Relaxed structures: NiAgCu2

In NiAgCu2, every Ag atom was replaced by Al or In. Each began in the structure of NiAgCu2, and the atoms and the lattice relaxed within its symmetry.

NiAgCu2 (I-4m2), relaxed in PBEsol (our DFT code):
{"group": "I-4m2", "cell": {"a": 3.684, "c": 7.304}, "sites": [["Ag", "2a", 0, 0, 0], ["Cu", "2b", 0, 0, 0.5], ["Cu", "2d", 0, 0.5, 0.75], ["Ni", "2c", 0, 0.5, 0.25]]}

NiAgCu2 (I-4m2), relaxed in WC (GPAW):
{"group": "I-4m2", "cell": {"a": 3.699, "c": 7.328}, "sites": [["Ag", "2a", 0, 0, 0], ["Cu", "2b", 0, 0, 0.5], ["Cu", "2d", 0, 0.5, 0.75], ["Ni", "2c", 0, 0.5, 0.25]]}

NiAgCu2 (I-4m2), relaxed in r2SCAN+rVV10 (our DFT code):
{"group": "I-4m2", "cell": {"a": 3.688, "c": 7.303}, "sites": [["Ag", "2a", 0, 0, 0], ["Cu", "2b", 0, 0, 0.5], ["Cu", "2d", 0, 0.5, 0.75], ["Ni", "2c", 0, 0.5, 0.25]]}

NiAgCu2 (I-4m2), relaxed in HISS (our DFT code):
{"group": "I-4m2", "cell": {"a": 3.747, "c": 7.376}, "sites": [["Ag", "2a", 0, 0, 0], ["Cu", "2b", 0, 0, 0.5], ["Cu", "2d", 0, 0.5, 0.75], ["Ni", "2c", 0, 0.5, 0.25]]}

NiAgCu2 (I-4m2), relaxed in HSE06 (our DFT code):
{"group": "I-4m2", "cell": {"a": 3.746, "c": 7.4}, "sites": [["Ag", "2a", 0, 0, 0], ["Cu", "2b", 0, 0, 0.5], ["Cu", "2d", 0, 0.5, 0.75], ["Ni", "2c", 0, 0.5, 0.25]]}

NiAgCu2 (I-4m2), relaxed in vdW-DF (SIESTA):
{"group": "I-4m2", "cell": {"a": 3.869, "c": 7.489}, "sites": [["Ag", "2a", 0, 0, 0], ["Cu", "2b", 0, 0, 0.5], ["Cu", "2d", 0, 0.5, 0.75], ["Ni", "2c", 0, 0.5, 0.25]]}

NiAlCu2 (I-4m2), relaxed in WC (GPAW):
{"group": "I-4m2", "cell": {"a": 3.647, "c": 7.032}, "sites": [["Al", "2a", 0, 0, 0], ["Cu", "2b", 0, 0, 0.5], ["Cu", "2d", 0, 0.5, 0.75], ["Ni", "2c", 0, 0.5, 0.25]]}

NiAlCu2 (I-4m2), relaxed in HSE06 (our DFT code):
{"group": "I-4m2", "cell": {"a": 3.715, "c": 6.889}, "sites": [["Al", "2a", 0, 0, 0], ["Cu", "2b", 0, 0, 0.5], ["Cu", "2d", 0, 0.5, 0.75], ["Ni", "2c", 0, 0.5, 0.25]]}

NiAlCu2 (I-4m2), relaxed in vdW-DF (SIESTA):
{"group": "I-4m2", "cell": {"a": 3.794, "c": 7.094}, "sites": [["Al", "2a", 0, 0, 0], ["Cu", "2b", 0, 0, 0.5], ["Cu", "2d", 0, 0.5, 0.75], ["Ni", "2c", 0, 0.5, 0.25]]}

NiInCu2 (I-4m2), relaxed in PBEsol (our DFT code) (doubtful: two programs disagree under PBEsol):
{"group": "I-4m2", "cell": {"a": 3.826, "c": 7.192}, "sites": [["Cu", "2b", 0, 0, 0.5], ["Cu", "2d", 0, 0.5, 0.75], ["In", "2a", 0, 0, 0], ["Ni", "2c", 0, 0.5, 0.25]]}

NiInCu2 (I-4m2), relaxed in r2SCAN+rVV10 (our DFT code):
{"group": "I-4m2", "cell": {"a": 3.836, "c": 7.159}, "sites": [["Cu", "2b", 0, 0, 0.5], ["Cu", "2d", 0, 0.5, 0.75], ["In", "2a", 0, 0, 0], ["Ni", "2c", 0, 0.5, 0.25]]}

NiInCu2 (I-4m2), relaxed in HISS (our DFT code):
{"group": "I-4m2", "cell": {"a": 3.888, "c": 7.143}, "sites": [["Cu", "2b", 0, 0, 0.5], ["Cu", "2d", 0, 0.5, 0.75], ["In", "2a", 0, 0, 0], ["Ni", "2c", 0, 0.5, 0.25]]}

NiInCu2 (I-4m2), relaxed in HSE06 (our DFT code):
{"group": "I-4m2", "cell": {"a": 3.891, "c": 7.206}, "sites": [["Cu", "2b", 0, 0, 0.5], ["Cu", "2d", 0, 0.5, 0.75], ["In", "2a", 0, 0, 0], ["Ni", "2c", 0, 0.5, 0.25]]}

NiInCu2 (I-4m2), relaxed in vdW-DF (SIESTA) (doubtful: it relaxed to a cell whose proportions differ from the given one's by over 8%):
{"group": "I-4m2", "cell": {"a": 4.153, "c": 6.92}, "sites": [["Cu", "2b", 0, 0, 0.5], ["Cu", "2d", 0, 0.5, 0.75], ["In", "2a", 0, 0, 0], ["Ni", "2c", 0, 0.5, 0.25]]}

NiInCu2 (I-4m2), held on the lattice of NiAgCu2, spin-polarized, relaxed in r2SCAN (our DFT code):
{"group": "I-4m2", "cell": {"a": 3.706, "c": 7.338}, "sites": [["Cu", "2b", 0, 0, 0.5], ["Cu", "2d", 0, 0.5, 0.75], ["In", "2a", 0, 0, 0], ["Ni", "2c", 0, 0.5, 0.25]]}

NiInCu2 (I-4m2), held on the lattice of NiAgCu2, spin-polarized, relaxed in PBEsol (our DFT code):
{"group": "I-4m2", "cell": {"a": 3.684, "c": 7.304}, "sites": [["Cu", "2b", 0, 0, 0.5], ["Cu", "2d", 0, 0.5, 0.75], ["In", "2a", 0, 0, 0], ["Ni", "2c", 0, 0.5, 0.25]]}

NiInCu2 (I-4m2), held on the lattice of NiAgCu2, spin-polarized, relaxed in WC (GPAW):
{"group": "I-4m2", "cell": {"a": 3.699, "c": 7.328}, "sites": [["Cu", "2b", 0, 0, 0.5], ["Cu", "2d", 0, 0.5, 0.75], ["In", "2a", 0, 0, 0], ["Ni", "2c", 0, 0.5, 0.25]]}

NiInCu2 (I-4m2), held on the lattice of NiAgCu2, spin-polarized, relaxed in vdW-DF (SIESTA):
{"group": "I-4m2", "cell": {"a": 3.869, "c": 7.489}, "sites": [["Cu", "2b", 0, 0, 0.5], ["Cu", "2d", 0, 0.5, 0.75], ["In", "2a", 0, 0, 0], ["Ni", "2c", 0, 0.5, 0.25]]}
